Relaxed structures: ScSbSe

In ScSbSe, every Sc atom was replaced by Y or Lu. Each began in the structure of ScSbSe, and the atoms and the lattice relaxed within its symmetry.

ScSbSe (I4/mmm), relaxed in LDA (VASP):
{"group": "I4/mmm", "cell": {"a": 3.971, "c": 16.681}, "sites": [["Sb", "4c", 0, 0.5, 0], ["Sc", "4e", 0, 0, 0.1503], ["Se", "4e", 0, 0, 0.3114]]}

ScSbSe (I4/mmm), relaxed in r2SCAN-L (VASP):
{"group": "I4/mmm", "cell": {"a": 4.032, "c": 17.05}, "sites": [["Sb", "4c", 0, 0.5, 0], ["Sc", "4e", 0, 0, 0.151], ["Se", "4e", 0, 0, 0.311]]}

ScSbSe (I4/mmm), relaxed in HISS (our DFT code):
{"group": "I4/mmm", "cell": {"a": 4.01, "c": 16.972}, "sites": [["Sb", "4c", 0, 0.5, 0], ["Sc", "4e", 0, 0, 0.151], ["Se", "4e", 0, 0, 0.3107]]}

ScSbSe (I4/mmm), relaxed in optB88-vdW (CP2K):
{"group": "I4/mmm", "cell": {"a": 4.081, "c": 17.165}, "sites": [["Sb", "4c", 0, 0.5, 0], ["Sc", "4e", 0, 0, 0.1521], ["Se", "4e", 0, 0, 0.3109]]}

YSbSe (I4/mmm), relaxed in r2SCAN (our DFT code):
{"group": "I4/mmm", "cell": {"a": 4.131, "c": 17.917}, "sites": [["Sb", "4c", 0, 0.5, 0], ["Se", "4e", 0, 0, 0.3123], ["Y", "4e", 0, 0, 0.1494]]}

YSbSe (I4/mmm), relaxed in r2SCAN-L (VASP):
{"group": "I4/mmm", "cell": {"a": 4.129, "c": 17.86}, "sites": [["Sb", "4c", 0, 0.5, 0], ["Se", "4e", 0, 0, 0.3122], ["Y", "4e", 0, 0, 0.1492]]}

YSbSe (I4/mmm), relaxed in HSE06 (our DFT code):
{"group": "I4/mmm", "cell": {"a": 4.119, "c": 17.821}, "sites": [["Sb", "4c", 0, 0.5, 0], ["Se", "4e", 0, 0, 0.3124], ["Y", "4e", 0, 0, 0.1492]]}

YSbSe (I4/mmm), relaxed in optB88-vdW (CP2K):
{"group": "I4/mmm", "cell": {"a": 4.172, "c": 17.947}, "sites": [["Sb", "4c", 0, 0.5, 0], ["Se", "4e", 0, 0, 0.3121], ["Y", "4e", 0, 0, 0.1502]]}

LuSbSe (I4/mmm), relaxed in LDA (VASP):
{"group": "I4/mmm", "cell": {"a": 4.025, "c": 17.164}, "sites": [["Lu", "4e", 0, 0, 0.1491], ["Sb", "4c", 0, 0.5, 0], ["Se", "4e", 0, 0, 0.3119]]}

LuSbSe (I4/mmm), relaxed in r2SCAN (our DFT code):
{"group": "I4/mmm", "cell": {"a": 4.086, "c": 17.565}, "sites": [["Lu", "4e", 0, 0, 0.1495], ["Sb", "4c", 0, 0.5, 0], ["Se", "4e", 0, 0, 0.3114]]}

LuSbSe (I4/mmm), relaxed in r2SCAN-L (VASP):
{"group": "I4/mmm", "cell": {"a": 4.092, "c": 17.571}, "sites": [["Lu", "4e", 0, 0, 0.1491], ["Sb", "4c", 0, 0.5, 0], ["Se", "4e", 0, 0, 0.3114]]}

LuSbSe (I4/mmm), relaxed in HISS (our DFT code):
{"group": "I4/mmm", "cell": {"a": 4.075, "c": 17.538}, "sites": [["Lu", "4e", 0, 0, 0.1493], ["Sb", "4c", 0, 0.5, 0], ["Se", "4e", 0, 0, 0.3115]]}

LuSbSe (I4/mmm), relaxed in HSE06 (our DFT code):
{"group": "I4/mmm", "cell": {"a": 4.086, "c": 17.562}, "sites": [["Lu", "4e", 0, 0, 0.1493], ["Sb", "4c", 0, 0.5, 0], ["Se", "4e", 0, 0, 0.3116]]}

LuSbSe (I4/mmm), held on the lattice of ScSbSe, relaxed in PBEsol (our DFT code):
{"group": "I4/mmm", "cell": {"a": 3.996, "c": 16.823}, "sites": [["Lu", "4e", 0, 0, 0.1487], ["Sb", "4c", 0, 0.5, 0], ["Se", "4e", 0, 0, 0.3128]]}

LuSbSe (I4/mmm), held on the lattice of ScSbSe, relaxed in r2SCAN (our DFT code):
{"group": "I4/mmm", "cell": {"a": 4.031, "c": 17.09}, "sites": [["Lu", "4e", 0, 0, 0.1491], ["Sb", "4c", 0, 0.5, 0], ["Se", "4e", 0, 0, 0.3122]]}

LuSbSe (I4/mmm), held on the lattice of ScSbSe, relaxed in r2SCAN-L (VASP):
{"group": "I4/mmm", "cell": {"a": 4.032, "c": 17.05}, "sites": [["Lu", "4e", 0, 0, 0.1486], ["Sb", "4c", 0, 0.5, 0], ["Se", "4e", 0, 0, 0.3122]]}

LuSbSe (I4/mmm), held on the lattice of ScSbSe, relaxed in HSE06 (our DFT code):
{"group": "I4/mmm", "cell": {"a": 4.019, "c": 16.982}, "sites": [["Lu", "4e", 0, 0, 0.1488], ["Sb", "4c", 0, 0.5, 0], ["Se", "4e", 0, 0, 0.3126]]}

LuSbSe (I4/mmm), held on the lattice of ScSbSe, relaxed in optB88-vdW (CP2K):
{"group": "I4/mmm", "cell": {"a": 4.08, "c": 17.167}, "sites": [["Lu", "4e", 0, 0, 0.1496], ["Sb", "4c", 0, 0.5, 0], ["Se", "4e", 0, 0, 0.3121]]}
